Relaxed structures: Cu2HgSiS4

In Cu2HgSiS4, one Si atom in 4 was replaced by Be, Mo or Ru. All runs used one cell of 32 atoms, in which the atoms and the lattice relaxed.

Cu2HgSiS4 (Pmn21), relaxed in r2SCAN+D3(BJ)-ATM:
{"group": "Pmn2_1", "cell": {"a": 7.578, "b": 6.416, "c": 6.245}, "sites": [["Cu", "4b", 0.2489, 0.8264, 0.9985], ["Hg", "2a", 0, 0.6525, 0.4934], ["S", "2a", 0, 0.2881, 0.6632], ["S", "2a", 0, 0.6432, 0.0881], ["S", "4b", 0.2232, 0.159, 0.1352], ["Si", "2a", 0, 0.3188, 0.0043]]}

Be substituting for Si in Cu2HgSiS4 (Pmn21), 1 in 4, relaxed in r2SCAN:
32
Lattice="0 -6.4208 6.255 0 6.4378 6.2725 -7.5673 0.0085 6.2637" pbc="T T T"
S 0 1.894 2.127
Hg 0 -2.378 3.145
Cu -1.901 1.119 3.167
S -3.795 -1.864 5.244
S -1.623 1.035 5.401
S 0 -2.259 5.701
S 0 4.118 5.773
Si 0 -4.349 6.248
Cu -5.719 -1.1 6.249
Cu -1.893 -1.059 6.231
Be 0 2.06 6.251
Hg -3.632 2.156 6.278
S 0 1.839 8.343
S -5.481 -1.009 8.547
S -2.084 -1.006 8.533
S -2.086 5.42 8.555
S -3.783 -4.114 8.826
S -3.784 2.315 8.835
Si -3.78 -2.02 9.362
Cu -5.666 1.127 9.431
Cu -1.866 1.149 9.406
Si -3.788 4.409 9.371
Hg 0 -2.195 9.582
S -3.772 -1.856 11.508
S -5.865 -5.356 11.693
S -5.944 1.043 11.665
S -1.702 1.073 11.702
Cu -5.674 -1.05 12.495
Cu -1.848 -1.092 12.513
Hg -3.935 2.164 12.541
S -5.483 -0.997 14.797
Cu -5.701 1.157 15.67

Be substituting for Si in Cu2HgSiS4 (Pmn21), 1 in 4, relaxed in PBEsol:
32
Lattice="0 -6.3773 6.2027 0 6.3872 6.2129 -7.4941 0.0049 6.2078" pbc="T T T"
S 0 1.872 2.132
Hg 0 -2.358 3.123
Cu -1.886 1.101 3.137
S -3.757 -1.849 5.224
S -1.612 1.02 5.353
S 0 -2.222 5.648
S 0 4.09 5.714
Si 0 -4.318 6.192
Cu -5.663 -1.091 6.198
Cu -1.873 -1.05 6.184
Be 0 2.048 6.192
Hg -3.61 2.158 6.212
S 0 1.821 8.272
S -5.448 -0.995 8.464
S -2.047 -0.989 8.451
S -2.046 5.387 8.469
S -3.749 -4.118 8.741
S -3.745 2.265 8.746
Si -3.744 -2.019 9.277
Cu -5.608 1.106 9.345
Cu -1.848 1.127 9.324
Si -3.75 4.364 9.283
Hg 0 -2.193 9.482
S -3.737 -1.844 11.432
S -5.791 -5.342 11.581
S -5.883 1.025 11.561
S -1.703 1.04 11.586
Cu -1.831 -1.086 12.406
Cu -5.621 -1.045 12.392
Hg -3.884 2.163 12.42
S -5.447 -0.984 14.659
Cu -5.646 1.132 15.532

Be substituting for Si in Cu2HgSiS4 (Pmn21), 1 in 4, relaxed in r2SCAN+D3(BJ)-ATM:
32
Lattice="0 -6.3876 6.2336 0 6.4043 6.2509 -7.5349 0.0084 6.2422" pbc="T T T"
S 0 1.885 2.121
Hg 0 -2.364 3.137
Cu -1.892 1.114 3.155
S -3.779 -1.855 5.228
S -1.615 1.029 5.38
S 0 -2.241 5.681
S 0 4.098 5.755
Si 0 -4.325 6.226
Cu -5.692 -1.094 6.23
Cu -1.886 -1.054 6.213
Be 0 2.049 6.229
Hg -3.618 2.144 6.26
S 0 1.827 8.312
S -5.461 -1.002 8.515
S -2.073 -0.999 8.501
S -2.074 5.394 8.523
S -3.767 -4.099 8.795
S -3.768 2.297 8.804
Si -3.764 -2.011 9.33
Si -3.771 4.385 9.338
Cu -5.643 1.122 9.398
Cu -1.858 1.142 9.375
Hg 0 -2.18 9.55
S -3.756 -1.846 11.47
S -5.837 -5.33 11.65
S -5.92 1.038 11.622
S -1.698 1.066 11.658
Cu -1.842 -1.086 12.472
Cu -5.649 -1.046 12.455
Hg -3.916 2.152 12.502
S -5.462 -0.991 14.743
Cu -5.677 1.15 15.618

Mo substituting for Si in Cu2HgSiS4 (Pmn21), 1 in 4, spin-polarized, relaxed in r2SCAN:
32
Lattice="0 -6.4764 6.2893 0 6.4825 6.2957 -7.6556 0.0031 6.2925" pbc="T T T"
S 0 1.89 2.155
Cu -1.956 1.095 3.115
Hg 0 -2.278 3.234
S -3.866 -1.894 5.253
S -1.81 0.947 5.374
S 0 4.299 5.699
S 0 -2.299 5.789
Mo 0 2.056 6.241
Si 0 -4.392 6.303
Cu -5.763 -1.077 6.292
Cu -1.958 -1.143 6.278
Hg -3.795 2.231 6.33
S 0 1.848 8.53
S -5.541 -1.056 8.581
S -2.148 -1.003 8.576
S -2.114 5.423 8.584
S -3.837 -4.149 8.871
S -3.819 2.33 8.875
Si -3.825 -2.059 9.402
Cu -5.7 1.098 9.408
Si -3.83 4.42 9.406
Hg 0 -2.181 9.454
Cu -1.922 1.14 9.502
S -3.79 -1.891 11.545
S -5.846 0.95 11.667
S -5.954 -5.406 11.773
S -1.702 1.074 11.776
Cu -5.697 -1.14 12.571
Cu -1.892 -1.074 12.585
Hg -3.86 2.234 12.622
S -5.507 -1 14.868
Cu -5.733 1.143 15.794

Mo substituting for Si in Cu2HgSiS4 (Pmn21), 1 in 4, spin-polarized, relaxed in PBEsol:
32
Lattice="0 -6.4187 6.2351 0 6.4257 6.2423 -7.5922 0.0035 6.2387" pbc="T T T"
S 0 1.866 2.163
Cu -1.942 1.082 3.084
Hg 0 -2.277 3.21
S -3.835 -1.863 5.234
S -1.795 0.936 5.325
S 0 -2.25 5.739
S 0 4.259 5.656
Cu -5.718 -1.066 6.24
Cu -1.94 -1.132 6.231
Mo 0 2.034 6.177
Si 0 -4.349 6.251
Hg -3.765 2.22 6.269
S 0 1.819 8.447
S -5.517 -1.039 8.502
S -2.114 -0.974 8.497
S -2.075 5.384 8.506
S -3.805 -4.138 8.793
S -3.787 2.284 8.797
Si -3.793 -2.041 9.322
Cu -5.65 1.085 9.322
Si -3.799 4.381 9.325
Hg 0 -2.166 9.373
Cu -1.908 1.135 9.418
S -3.757 -1.86 11.472
S -5.797 0.939 11.563
S -5.892 -5.37 11.661
S -1.7 1.052 11.665
Cu -5.653 -1.128 12.47
Cu -1.875 -1.062 12.479
Hg -3.827 2.224 12.508
S -5.478 -0.971 14.736
Cu -5.684 1.139 15.656

Mo substituting for Si in Cu2HgSiS4 (Pmn21), 1 in 4, spin-polarized, relaxed in r2SCAN+D3(BJ)-ATM:
32
Lattice="0 -6.4453 6.2674 0 6.4515 6.2738 -7.6228 0.0031 6.2706" pbc="T T T"
S 0 1.879 2.151
Cu -1.946 1.089 3.102
Hg 0 -2.265 3.225
S -3.85 -1.885 5.236
S -1.803 0.939 5.352
S 0 4.285 5.677
S 0 -2.283 5.769
Mo 0 2.048 6.218
Si 0 -4.371 6.282
Cu -5.736 -1.071 6.271
Cu -1.95 -1.141 6.258
Hg -3.776 2.218 6.312
S -5.521 -1.052 8.549
S -2.138 -0.994 8.543
S 0 1.836 8.502
S -2.101 5.397 8.552
S -3.82 -4.134 8.841
S -3.803 2.314 8.844
Hg 0 -2.167 9.419
Si -3.809 -2.05 9.37
Cu -5.676 1.092 9.373
Si -3.814 4.399 9.373
Cu -1.916 1.137 9.471
S -3.773 -1.882 11.507
S -5.819 0.942 11.622
S -5.925 -5.379 11.731
S -1.698 1.069 11.734
Cu -5.673 -1.138 12.529
Cu -1.886 -1.067 12.542
Hg -3.847 2.221 12.582
S -5.484 -0.991 14.814
Cu -5.707 1.14 15.742

Ru substituting for Si in Cu2HgSiS4 (Pmn21), 1 in 4, relaxed in r2SCAN:
32
Lattice="0 -6.4405 6.2611 0 6.4509 6.2718 -7.6596 0.0052 6.2665" pbc="T T T"
S 0 1.885 2.151
Cu -1.941 1.089 3.133
Hg 0 -2.33 3.212
S -3.865 -1.877 5.245
S -1.745 0.96 5.368
S 0 4.236 5.71
S 0 -2.27 5.762
Cu -1.964 -1.112 6.241
Ru 0 2.056 6.205
Si 0 -4.359 6.279
Cu -5.79 -1.077 6.254
Hg -3.756 2.176 6.289
S 0 1.82 8.429
S -2.146 -0.991 8.539
S -5.548 -1.046 8.552
S -2.111 5.4 8.558
S -3.826 -4.126 8.837
S -3.834 2.32 8.842
Si -3.826 -2.037 9.365
Cu -5.719 1.094 9.399
Cu -1.901 1.17 9.444
Si -3.833 4.409 9.37
Hg 0 -2.15 9.454
S -3.795 -1.872 11.511
S -5.914 0.965 11.634
S -5.962 -5.372 11.711
S -1.698 1.074 11.716
Cu -5.695 -1.106 12.507
Cu -1.869 -1.072 12.52
Hg -3.904 2.182 12.556
S -5.513 -0.986 14.806
Cu -5.759 1.175 15.71

Ru substituting for Si in Cu2HgSiS4 (Pmn21), 1 in 4, relaxed in PBEsol:
32
Lattice="0 -6.387 6.2083 0 6.3958 6.2173 -7.5917 0.0044 6.2128" pbc="T T T"
S 0 1.864 2.159
Cu -1.927 1.076 3.1
Hg 0 -2.33 3.193
S -3.833 -1.853 5.225
S -1.739 0.948 5.32
S 0 -2.222 5.714
S 0 4.203 5.66
Ru 0 2.034 6.142
Si 0 -4.318 6.226
Cu -5.737 -1.067 6.205
Cu -1.945 -1.104 6.196
Hg -3.733 2.171 6.229
S 0 1.796 8.351
S -5.522 -1.031 8.473
S -2.11 -0.967 8.462
S -2.07 5.361 8.478
S -3.791 -4.118 8.756
S -3.8 2.273 8.761
Si -3.793 -2.023 9.284
Cu -5.665 1.08 9.313
Si -3.799 4.368 9.288
Hg 0 -2.139 9.37
Cu -1.89 1.16 9.359
S -3.759 -1.849 11.438
S -5.853 0.953 11.533
S -5.896 -5.342 11.6
S -1.696 1.05 11.604
Cu -5.647 -1.1 12.409
Cu -1.855 -1.062 12.418
Hg -3.858 2.175 12.442
S -5.482 -0.962 14.675
Cu -5.702 1.165 15.571

Ru substituting for Si in Cu2HgSiS4 (Pmn21), 1 in 4, relaxed in r2SCAN+D3(BJ)-ATM:
32
Lattice="0 -6.408 6.2382 0 6.4198 6.2504 -7.6288 0.0059 6.2443" pbc="T T T"
S 0 1.876 2.146
Cu -1.933 1.085 3.12
Hg 0 -2.318 3.203
S -3.85 -1.867 5.228
S -1.744 0.954 5.347
S 0 -2.252 5.742
S 0 4.221 5.691
Cu -5.764 -1.071 6.234
Cu -1.956 -1.109 6.222
Ru 0 2.045 6.179
Si 0 -4.335 6.256
Hg -3.744 2.165 6.271
S 0 1.811 8.398
S -5.53 -1.04 8.52
S -2.135 -0.983 8.507
S -2.099 5.374 8.526
S -3.809 -4.109 8.805
S -3.819 2.305 8.812
Si -3.811 -2.026 9.332
Si -3.818 4.388 9.338
Hg 0 -2.135 9.422
Cu -5.696 1.091 9.364
Cu -1.894 1.166 9.41
S -3.779 -1.861 11.472
S -5.885 0.96 11.591
S -5.936 -5.344 11.666
S -1.693 1.07 11.672
Cu -5.673 -1.103 12.466
Cu -1.865 -1.065 12.478
Hg -3.885 2.171 12.515
S -5.493 -0.977 14.751
Cu -5.734 1.172 15.654
